Computed properties of Fe9PtPd2 (Cmmm)

The starting structure is that of Fe3Pd (Pm-3m), with 1/3 of the Pd replaced by Pt in one ordered arrangement.

How was it computed?
Structure relaxed by PBEsol in the program VASP. Also run on that structure: all-electron LDA (FLEUR). Relaxed separately: the machine-learned potential PET-OMat-S.

Computing times, on virtual CPUs of a shared server
Method | k-points | One run
PBEsol (VASP) | 7×7×9 | not given
LDA (FLEUR) | 7×7×9 | 20 min on 8 CPUs
PET-OMat-S | n/a | under 1 s on 1 CPU
One run is the wall time to compute the 12-atom cell from scratch, at fixed geometry with those k-points, plus any analysis of its bands, orbitals and charges, which differs between methods.

The density of states is a broadened average over interpolated bands, and can be 20% or more from the value at the Fermi level itself. The spins were started parallel, and another order may lie lower. The k-mesh alone can make changes of about 3% in the density of states, so its trend here is hardly resolved.

Where are the atoms?
{"space_group": "Cmmm (No. 65)", "abc_angstrom": [5.169, 15.532, 3.691], "angles": [90, 90, 90], "sites": [["Fe", "4i", 0, 0.3334, 0], ["Fe", "4f", 0.25, 0.25, 0.5], ["Fe", "2a", 0, 0, 0], ["Fe", "8q", 0.2489, 0.0836, 0.5], ["Pd", "4i", 0, 0.1672, 0], ["Pt", "2b", 0, 0.5, 0]]}

What is known of its stability?
At 0 K, PET-OMat-S finds it unstable, with imaginary vibration at the zone centre (down to 37i cm⁻¹). In PBEsol it is unstable against its elements.

What does the calculation predict?
Method | Formation energy (eV/atom) | Spin moment per atom (μB) | Volume per atom (Å³) | Density of states within 0.4 eV of E_F (states/eV per atom)
PBEsol | 0.052 | 2.06 | 12.35 | 1.13
PET-OMat-S | 0.016 | n/a | 12.96 | n/a
LDA | n/a | 1.88 | n/a | 1.41

It has no band gap in PBEsol, and the states at the Fermi level are mainly Fe d.